In3B2N5 (C2/m)

This crystal was derived from In3Al2N5 (C2/m; itself made from InN by substitution) by replacing Al by B.

How was it computed?
The geometry is from r2SCAN (VASP, 520 eV cutoff) under symmetry constraints. Values from the machine-learned potential PET-OMAD-S follow a separate relaxation.

Computing times, on virtual CPUs of a shared Intel Xeon server
Method | k-points | One run
r2SCAN (VASP) | 11×11×11 | 3.2 min on 16 CPUs
PET-OMAD-S | n/a | under 1 s on 1 CPU
One run is the wall time to compute the 10-atom cell from scratch, at fixed geometry with those k-points, plus any analysis of its bands, orbitals and charges, which differs between methods.

An atom moved by 0.9 Å as the cell relaxed, so its bonds may not be those that it was built with. The cell's proportions changed by 36% as it relaxed. A machine-learned potential finds that this structure, once disturbed, distorts and gains at least 425 meV per atom. The density of states is a broadened average over interpolated bands, and can be 20% or more from the value at the Fermi level itself.

Where are the atoms?
The crystal is monoclinic (C2/m). Its primitive cell in POSCAR format:
In3B2N5
1.0
0 -3.0109 0
-6.2924 1.5054 0.4789
-1.108 1.5054 -6.212
N B In
5 2 3
Direct
0.3396 0.1198 0.5595
0.1469 0.4825 0.8112
0 0 0
0.8531 0.5175 0.1888
0.6604 0.8802 0.4405
0.1799 0.9622 0.3977
0.8201 0.0378 0.6023
0 0.5 0.5
0.6226 0.2688 0.9763
0.3774 0.7312 0.0237

What is known of its stability?
At 0 K, PET-OMAD-S finds it unstable, with imaginary vibration at the zone centre (down to 476i cm⁻¹). In r2SCAN it is unstable against its elements.

What does the calculation predict?
Method | Formation energy (eV/atom) | Volume per atom (Å³) | Bulk modulus (GPa) | Density of states at E_F (states/eV per atom)
r2SCAN | 0.267 | 11.93 | n/a | 0.04
PET-OMAD-S | 0.302 | 11.78 | 136 | n/a

It has no band gap in r2SCAN, and the states at the Fermi level are mainly N p.